Relaxed structures: MgSnO3

In MgSnO3, one Mg atom in 8 was replaced by Na or Ga. All runs used one cell of 40 atoms, in which the atoms and the lattice relaxed.

Na substituting for Mg in MgSnO3 (R-3), 1 in 8, spin-polarized, relaxed in PBEsol (VASP):
{"group": "R3", "cell": {"a": 10.612, "c": 14.191}, "sites": [["Mg", "3a", 0, 0, 0.6442], ["Mg", "9b", 0.1664, 0.8329, 0.9769], ["Mg", "9b", 0.1665, 0.8325, 0.691], ["Na", "3a", 0, 0, 0.3636], ["O", "9b", 0.0023, 0.6505, 0.2509], ["O", "9b", 0.0157, 0.1833, 0.5807], ["O", "9b", 0.0172, 0.838, 0.084], ["O", "9b", 0.0187, 0.3387, 0.0828], ["O", "9b", 0.1483, 0.6832, 0.0844], ["O", "9b", 0.1487, 0.1481, 0.752], ["O", "9b", 0.1569, 0.0014, 0.2433], ["O", "9b", 0.1695, 0.4845, 0.583], ["Sn", "3a", 0, 0, 0.1506], ["Sn", "3a", 0, 0, 0.8536], ["Sn", "9b", 0.1657, 0.8322, 0.1857], ["Sn", "9b", 0.1678, 0.8318, 0.4815]]}

Ga substituting for Mg in MgSnO3 (R-3), 1 in 8, relaxed in PBEsol (VASP):
{"group": "R3", "cell": {"a": 10.596, "c": 14.072}, "sites": [["Ga", "3a", 0, 0, 0.3554], ["Mg", "3a", 0, 0, 0.6436], ["Mg", "9b", 0.0013, 0.5006, 0.3565], ["Mg", "9b", 0.0021, 0.5013, 0.6433], ["O", "9b", 0.0003, 0.1463, 0.2513], ["O", "9b", 0.0024, 0.6503, 0.2484], ["O", "9b", 0.0165, 0.1849, 0.5829], ["O", "9b", 0.0181, 0.3335, 0.085], ["O", "9b", 0.0187, 0.8326, 0.0843], ["O", "9b", 0.151, 0.1484, 0.7505], ["O", "9b", 0.1689, 0.484, 0.5832], ["O", "9b", 0.1712, 0.6808, 0.0817], ["Sn", "3a", 0, 0, 0.1423], ["Sn", "3a", 0, 0, 0.8535], ["Sn", "9b", 0.0004, 0.4995, 0.8552], ["Sn", "9b", 0.1657, 0.3336, 0.4796]]}
